Relaxed structures: SnMoSe4

In a sheet of SnMoSe4, one Se atom in 24 (next to 2 Mo and 1 Sn) was replaced by Cl, Br or Te. All runs used one cell of 36 atoms, in which the atoms and the in-plane lattice relaxed.

A sheet of SnMoSe4, relaxed in r2SCAN:
36
Lattice="10.3422 6.588 0 -10.3422 6.588 0 0 0 16.3825" pbc="T T F"
Se -3.447 4.155 6.541
Se 0 4.155 6.541
Se 3.447 4.155 6.541
Se -3.447 10.743 6.541
Se 0 10.743 6.541
Se 3.447 10.743 6.541
Se -1.724 1.273 6.574
Se 1.724 1.273 6.574
Se -5.171 7.861 6.574
Se -1.724 7.861 6.574
Se 1.724 7.861 6.574
Se 5.171 7.861 6.574
Mo -3.447 2.24 8.201
Mo 0 2.24 8.201
Mo 3.447 2.24 8.201
Sn -8.618 5.57 8.201
Sn -5.171 5.57 8.201
Sn -1.724 5.57 8.201
Sn 1.724 5.57 8.201
Sn 5.171 5.57 8.201
Sn 8.618 5.57 8.201
Mo -3.447 8.828 8.201
Mo 0 8.828 8.201
Mo 3.447 8.828 8.201
Se -1.724 1.273 9.828
Se 1.724 1.273 9.828
Se -5.171 7.861 9.828
Se -1.724 7.861 9.828
Se 1.724 7.861 9.828
Se 5.171 7.861 9.828
Se -3.447 4.155 9.861
Se 0 4.155 9.861
Se 3.447 4.155 9.861
Se -3.447 10.743 9.861
Se 0 10.743 9.861
Se 3.447 10.743 9.861

A sheet of SnMoSe4, relaxed in PBEsol:
36
Lattice="10.1224 6.5781 0 -10.1224 6.5781 0 0 0 16.3825" pbc="T T F"
Se -3.374 4.12 6.538
Se 0 4.12 6.538
Se 3.374 4.12 6.538
Se -3.374 10.698 6.538
Se 0 10.698 6.538
Se 3.374 10.698 6.538
Se -1.687 1.28 6.569
Se 1.687 1.28 6.569
Se -5.061 7.858 6.569
Se -1.687 7.858 6.569
Se 1.687 7.858 6.569
Se 5.061 7.858 6.569
Mo -3.374 2.242 8.201
Mo 0 2.242 8.201
Mo 3.374 2.242 8.201
Sn -8.435 5.596 8.201
Sn -5.061 5.596 8.201
Sn -1.687 5.596 8.201
Sn 1.687 5.596 8.201
Sn 5.061 5.596 8.201
Sn 8.435 5.596 8.201
Mo -3.374 8.82 8.201
Mo 0 8.82 8.201
Mo 3.374 8.82 8.201
Se -1.687 1.28 9.833
Se 1.687 1.28 9.833
Se -5.061 7.858 9.833
Se -1.687 7.858 9.833
Se 1.687 7.858 9.833
Se 5.061 7.858 9.833
Se -3.374 4.12 9.864
Se 0 4.12 9.864
Se 3.374 4.12 9.864
Se -3.374 10.698 9.864
Se 0 10.698 9.864
Se 3.374 10.698 9.864

Cl substituting for Se (next to 2 Mo and 1 Sn) in a sheet of SnMoSe4, 1 in 24, relaxed in r2SCAN (doubtful: the result may have an error that comes from the set-up or the analysis):
36
Lattice="10.525 6.564 0 -10.525 6.564 0 0 0 16.3825" pbc="T T F"
Se -0.054 10.479 6.095
Se 3.563 10.479 6.095
Se -3.353 4.008 6.391
Se -3.664 10.572 6.391
Se 1.754 7.639 6.644
Se -1.846 7.737 6.627
Se 5.354 7.737 6.627
Se -1.655 1.276 6.761
Se -5.362 7.84 6.761
Se 1.754 1.292 6.918
Se 0.025 4.098 6.881
Se 3.484 4.098 6.881
Sn 1.754 11.766 7.544
Sn -5.23 5.299 7.658
Sn -1.786 11.863 7.658
Mo 0.001 8.762 8.084
Mo 3.507 8.762 8.084
Mo -3.516 2.256 8.283
Sn -1.717 5.586 8.328
Sn 5.226 5.586 8.328
Mo -3.501 8.82 8.283
Mo -0.023 2.255 8.52
Mo 3.531 2.255 8.52
Sn 1.754 5.519 8.708
Se -7.041 4.391 9.423
Se 0.025 10.955 9.423
Se -3.641 4.365 9.709
Se -3.376 10.929 9.709
Se 1.754 8.048 9.845
Se -1.676 7.976 9.86
Se 5.184 7.976 9.86
Se -1.87 1.409 9.958
Se -5.147 7.973 9.958
Cl 1.754 1.356 10.056
Se -0.087 4.187 10.184
Se 3.596 4.187 10.184

Cl substituting for Se (next to 2 Mo and 1 Sn) in a sheet of SnMoSe4, 1 in 24, relaxed in PBEsol (doubtful: the result may have an error that comes from the set-up or the analysis):
36
Lattice="10.1458 6.5911 0 -10.1458 6.5911 0 0 0 16.3825" pbc="T T F"
Se -0.114 10.608 6.336
Se 3.496 10.608 6.336
Se -3.274 4.108 6.541
Se -3.49 10.699 6.541
Se -1.612 1.352 6.608
Se -1.77 7.849 6.603
Se 1.691 7.812 6.585
Se 5.152 7.849 6.603
Se -5.152 7.943 6.608
Se 1.691 1.279 6.723
Se 0.03 4.128 6.663
Se 3.352 4.128 6.663
Sn 1.691 11.885 7.826
Sn -5.034 5.598 8.051
Sn 8.416 5.598 8.051
Mo -3.339 2.262 8.249
Mo -0.021 8.833 8.154
Mo 3.403 8.833 8.154
Mo -3.425 8.853 8.249
Mo 0.024 2.257 8.324
Mo 3.358 2.257 8.324
Sn -1.677 5.638 8.283
Sn 1.691 5.65 8.34
Sn 5.059 5.638 8.283
Se -0.007 10.817 9.683
Se 3.389 10.817 9.683
Cl 1.691 1.277 9.839
Se 1.691 7.969 9.833
Se -1.69 1.237 9.851
Se -3.364 4.171 9.872
Se -5.074 7.828 9.851
Se -1.681 7.932 9.853
Se 5.063 7.932 9.853
Se -3.4 10.763 9.872
Se 0.013 4.14 9.975
Se 3.369 4.14 9.975

Br substituting for Se (next to 2 Mo and 1 Sn) in a sheet of SnMoSe4, 1 in 24, relaxed in r2SCAN (doubtful: the result may have an error that comes from the set-up or the analysis):
36
Lattice="10.5397 6.571 0 -10.5397 6.571 0 0 0 16.3825" pbc="T T F"
Se -0.05 10.496 6.101
Se 3.564 10.496 6.101
Se -3.362 4.015 6.382
Se -3.664 10.586 6.382
Se 1.757 7.649 6.633
Se -1.845 7.755 6.613
Se 5.359 7.755 6.613
Se -1.665 1.273 6.774
Se -5.362 7.844 6.774
Se 0.028 4.083 6.86
Se 3.486 4.083 6.86
Se 1.757 1.299 6.975
Sn 1.757 11.776 7.563
Sn -5.245 5.299 7.658
Sn -1.781 11.87 7.658
Mo 0.002 8.772 8.081
Mo 3.511 8.772 8.081
Mo -3.531 2.264 8.283
Sn -1.729 5.581 8.271
Sn 5.242 5.581 8.271
Mo -3.496 8.835 8.283
Mo -0.049 2.265 8.542
Mo 3.562 2.265 8.542
Sn 1.757 5.527 8.662
Se 0.022 10.957 9.431
Se 3.491 10.957 9.431
Se -3.642 4.386 9.697
Se -3.384 10.957 9.697
Se -1.673 7.98 9.845
Se 1.757 8.049 9.835
Se 5.186 7.98 9.845
Se -1.9 1.423 9.971
Se -5.126 7.994 9.971
Br 1.757 1.282 10.231
Se -0.096 4.226 10.16
Se 3.609 4.226 10.16

Br substituting for Se (next to 2 Mo and 1 Sn) in a sheet of SnMoSe4, 1 in 24, relaxed in PBEsol (doubtful: the result may have an error that comes from the set-up or the analysis):
36
Lattice="10.1651 6.5965 0 -10.1651 6.5965 0 0 0 16.3825" pbc="T T F"
Se -0.112 10.614 6.32
Se 3.501 10.614 6.32
Se -3.286 4.113 6.525
Se -3.49 10.71 6.525
Se -1.624 1.353 6.611
Se 1.694 7.808 6.582
Se -5.153 7.949 6.611
Se -1.768 7.855 6.589
Se 5.157 7.855 6.589
Se 0.027 4.119 6.671
Se 3.361 4.119 6.671
Se 1.694 1.296 6.782
Sn 1.694 11.894 7.808
Sn -5.048 5.6 8.034
Sn 8.437 5.6 8.034
Mo -0.02 8.84 8.139
Mo 3.408 8.84 8.139
Mo -3.362 2.267 8.238
Mo -3.415 8.864 8.238
Sn -1.686 5.642 8.27
Sn 5.075 5.642 8.27
Mo -0.015 2.267 8.351
Mo 3.403 2.267 8.351
Sn 1.694 5.64 8.353
Se 0.004 10.831 9.666
Se 3.384 10.831 9.666
Se -1.671 7.94 9.839
Se 5.059 7.94 9.839
Se 1.694 7.985 9.821
Se -1.738 1.236 9.853
Se -3.393 4.185 9.856
Se -5.039 7.833 9.853
Se -3.384 10.782 9.856
Br 1.694 1.221 10.009
Se -0.02 4.162 9.981
Se 3.409 4.162 9.981

Te substituting for Se (next to 2 Mo and 1 Sn) in a sheet of SnMoSe4, 1 in 24, relaxed in r2SCAN:
36
Lattice="10.3782 6.6083 0 -10.3782 6.6083 0 0 0 16.3825" pbc="T T F"
Se -0.019 4.142 6.495
Se 3.479 4.142 6.495
Se -3.485 4.161 6.516
Se -3.434 10.769 6.516
Se -1.749 1.263 6.576
Se -5.169 7.872 6.576
Se -1.713 7.896 6.553
Se 1.73 7.899 6.554
Se 5.172 7.896 6.553
Se 0.021 10.79 6.577
Se 3.439 10.79 6.577
Se 1.73 1.254 6.689
Sn -1.744 5.593 8.131
Sn 1.73 5.574 8.114
Sn 5.204 5.593 8.131
Mo -3.477 2.252 8.188
Mo -0.056 2.272 8.206
Mo 3.516 2.272 8.206
Sn -5.197 5.583 8.209
Sn 8.656 5.583 8.209
Mo 0.003 8.847 8.201
Mo 3.456 8.847 8.201
Mo -3.442 8.86 8.188
Sn -8.648 5.538 8.317
Se -1.769 1.289 9.829
Se -3.458 4.176 9.834
Se -0.027 4.219 9.815
Se 3.487 4.219 9.815
Se -5.15 7.897 9.829
Se -1.729 7.878 9.806
Se 1.73 7.864 9.802
Se 5.188 7.878 9.806
Se -3.461 10.784 9.834
Se -0.023 10.734 9.899
Se 3.483 10.734 9.899
Te 1.73 1.322 10.093

Te substituting for Se (next to 2 Mo and 1 Sn) in a sheet of SnMoSe4, 1 in 24, relaxed in PBEsol:
36
Lattice="10.1588 6.5949 0 -10.1588 6.5949 0 0 0 16.3825" pbc="T T F"
Se -3.399 4.13 6.518
Se -0.014 4.12 6.509
Se 3.4 4.12 6.509
Se -1.675 7.891 6.546
Se 5.062 7.891 6.546
Se -3.373 10.725 6.518
Se -1.714 1.266 6.559
Se -5.058 7.861 6.559
Se 1.693 7.885 6.555
Se 0.018 10.745 6.565
Se 3.368 10.745 6.565
Se 1.693 1.254 6.673
Mo -3.401 2.251 8.18
Mo -0.059 2.27 8.191
Mo 3.446 2.27 8.191
Sn -5.085 5.605 8.204
Sn -1.707 5.618 8.152
Sn 1.693 5.592 8.169
Sn 5.093 5.618 8.152
Sn 8.471 5.605 8.204
Mo -3.372 8.846 8.18
Mo 0.005 8.836 8.192
Mo 3.381 8.836 8.192
Sn -8.466 5.556 8.303
Se -1.732 1.288 9.825
Se -3.391 4.135 9.84
Se -0.043 4.159 9.838
Se 3.429 4.159 9.838
Se -5.041 7.883 9.825
Se -1.691 7.876 9.809
Se 1.693 7.867 9.814
Se 5.077 7.876 9.809
Se -3.381 10.73 9.84
Se -0.026 10.687 9.894
Se 3.412 10.687 9.894
Te 1.693 1.344 10.079
